Relaxed structures: HfZrS4

Sheets with different numbers of (100) layers were taken from layered HfZrS4, stacked as in the bulk. Indices refer to the conventional cell of the ordered crystal (P2/m). On the hexagonal axes of the simpler crystal in which Zr and Hf aren't told apart, (100) is of the type {0001}. Each sheet stands free in vacuum, and its atoms and in-plane lattice relaxed.

A sheet of HfZrS4 (P2/m), 3 layers, relaxed in PBE+D3(BJ) (GPAW):
18
Lattice="6.2713 0 0 0 3.6236 0 0 0 27.4061" pbc="T T F"
S 4.172 0 6.491
S 1.057 1.812 6.49
Hf 3.137 1.812 7.948
Zr 0.003 0 7.956
S 2.105 0 9.408
S 5.216 1.812 9.413
S 4.172 0 12.247
S 1.058 1.812 12.244
Zr 0.002 0 13.703
Hf 3.138 1.812 13.703
S 2.104 0 15.159
S 5.217 1.812 15.162
S 4.17 0 17.998
S 1.059 1.812 17.993
Zr 0.001 0 19.45
Hf 3.138 1.812 19.458
S 2.103 0 20.915
S 5.219 1.812 20.916
